Relaxed structures: NbRhSn

A uniaxial stress strained NbRhSn along [111]. Positive strain is tensile. The atoms and the rest of the lattice relaxed, so that the only stress is the imposed one.

NbRhSn (F-43m), relaxed in OFR2 (VASP):
{"group": "F-43m", "cell": {"a": 6.135}, "sites": [["Nb", "4a", 0, 0, 0], ["Rh", "4d", 0.25, 0.25, 0.75], ["Sn", "4b", 0, 0, 0.5]]}

NbRhSn (F-43m), -0.75% uniaxial strain along [111], relaxed in r2SCAN (VASP):
{"group": "R3m", "cell": {"a": 4.372, "c": 10.603}, "sites": [["Nb", "3a", 0, 0, 0.9997], ["Rh", "3a", 0, 0, 0.2496], ["Sn", "3a", 0, 0, 0.5007]]}

NbRhSn (F-43m), -0.75% uniaxial strain along [111], relaxed in PBEsol (Quantum ESPRESSO):
{"group": "R3m", "cell": {"a": 4.342, "c": 10.529}, "sites": [["Nb", "3a", 0, 0, 0.9996], ["Rh", "3a", 0, 0, 0.2496], ["Sn", "3a", 0, 0, 0.5008]]}

NbRhSn (F-43m), -0.75% uniaxial strain along [111], relaxed in OFR2 (VASP):
{"group": "R3m", "cell": {"a": 4.349, "c": 10.547}, "sites": [["Nb", "3a", 0, 0, 0.0003], ["Rh", "3a", 0, 0, 0.7504], ["Sn", "3a", 0, 0, 0.4993]]}

NbRhSn (F-43m), +0.75% uniaxial strain along [111], relaxed in r2SCAN (VASP):
{"group": "R3m", "cell": {"a": 4.351, "c": 10.764}, "sites": [["Nb", "3a", 0, 0, 0.0003], ["Rh", "3a", 0, 0, 0.2504], ["Sn", "3a", 0, 0, 0.4993]]}

NbRhSn (F-43m), +0.75% uniaxial strain along [111], relaxed in PBEsol (Quantum ESPRESSO):
{"group": "R3m", "cell": {"a": 4.321, "c": 10.689}, "sites": [["Nb", "3a", 0, 0, 0.0003], ["Rh", "3a", 0, 0, 0.2504], ["Sn", "3a", 0, 0, 0.4993]]}

NbRhSn (F-43m), +0.75% uniaxial strain along [111], relaxed in OFR2 (VASP):
{"group": "R3m", "cell": {"a": 4.328, "c": 10.706}, "sites": [["Nb", "3a", 0, 0, 0.9997], ["Rh", "3a", 0, 0, 0.7496], ["Sn", "3a", 0, 0, 0.5007]]}

NbRhSn (F-43m), +1.5% uniaxial strain along [111], relaxed in r2SCAN (VASP):
{"group": "R3m", "cell": {"a": 4.341, "c": 10.844}, "sites": [["Nb", "3a", 0, 0, 0.0005], ["Rh", "3a", 0, 0, 0.2508], ["Sn", "3a", 0, 0, 0.4987]]}

NbRhSn (F-43m), +1.5% uniaxial strain along [111], relaxed in PBEsol (Quantum ESPRESSO):
{"group": "R3m", "cell": {"a": 4.311, "c": 10.768}, "sites": [["Nb", "3a", 0, 0, 0.9994], ["Rh", "3a", 0, 0, 0.7492], ["Sn", "3a", 0, 0, 0.5014]]}

NbRhSn (F-43m), +1.5% uniaxial strain along [111], relaxed in OFR2 (VASP):
{"group": "R3m", "cell": {"a": 4.318, "c": 10.786}, "sites": [["Nb", "3a", 0, 0, 0.0006], ["Rh", "3a", 0, 0, 0.2508], ["Sn", "3a", 0, 0, 0.4986]]}

NbRhSn (F-43m), +1.5% uniaxial strain along [111], other dimensions held, relaxed in r2SCAN (VASP):
{"group": "R3m", "cell": {"a": 4.362, "c": 10.844}, "sites": [["Nb", "3a", 0, 0, 0.9996], ["Rh", "3a", 0, 0, 0.7494], ["Sn", "3a", 0, 0, 0.501]]}

NbRhSn (F-43m), +1.5% uniaxial strain along [111], other dimensions held, relaxed in PBEsol (Quantum ESPRESSO):
{"group": "R3m", "cell": {"a": 4.331, "c": 10.768}, "sites": [["Nb", "3a", 0, 0, 0.0004], ["Rh", "3a", 0, 0, 0.2506], ["Sn", "3a", 0, 0, 0.4989]]}

NbRhSn (F-43m), +1.5% uniaxial strain along [111], other dimensions held, relaxed in OFR2 (VASP):
{"group": "R3m", "cell": {"a": 4.338, "c": 10.786}, "sites": [["Nb", "3a", 0, 0, 0.0004], ["Rh", "3a", 0, 0, 0.2506], ["Sn", "3a", 0, 0, 0.4989]]}
